Relaxed structures: Ag3Cd3Sn2

The amount of Ga in Ag3Cd3Sn2 was varied, by putting it in place of one Sn atom (12-fold site) in cells of 32 and 16 atoms. In each cell the atoms and the lattice relaxed.

Ga substituting for Sn (12-fold site) in Ag3Cd3Sn2 (Pmm2), 12.5% Ga, relaxed in PBEsol (VASP):
{"group": "Imm2", "cell": {"a": 9.375, "b": 12.026, "c": 11.502}, "sites": [["Ag", "4c", 0.2477, 0, 0.6591], ["Ag", "4c", 0.2484, 0, 0.1385], ["Ag", "8e", 0.2456, 0.1185, 0.9078], ["Ag", "8e", 0.2488, 0.1202, 0.4285], ["Cd", "4d", 0, 0.1214, 0.0654], ["Cd", "4d", 0, 0.1223, 0.5862], ["Cd", "4d", 0, 0.2476, 0.3634], ["Cd", "4d", 0, 0.2503, 0.8525], ["Cd", "4d", 0, 0.3773, 0.0766], ["Cd", "4d", 0, 0.3775, 0.5745], ["Ga", "2a", 0, 0, 0.8227], ["Sn", "2a", 0, 0, 0.3171], ["Sn", "2b", 0, 0.5, 0.3204], ["Sn", "2b", 0, 0.5, 0.8197], ["Sn", "8e", 0.2458, 0.2451, 0.1857]]}

Ga substituting for Sn (12-fold site) in Ag3Cd3Sn2 (Pmm2), 25% Ga, relaxed in PBEsol (VASP) (doubtful):
{"group": "Fmm2", "cell": {"a": 9.424, "b": 12.042, "c": 11.246}, "sites": [["Ag", "8d", 0.2477, 0, 0.6555], ["Ag", "16e", 0.2459, 0.118, 0.9143], ["Cd", "8c", 0, 0.1207, 0.074], ["Cd", "8c", 0, 0.1216, 0.5812], ["Cd", "8c", 0, 0.2481, 0.855], ["Ga", "4a", 0, 0, 0.8255], ["Sn", "4a", 0, 0, 0.3239], ["Sn", "8b", 0.25, 0.25, 0.181]]}
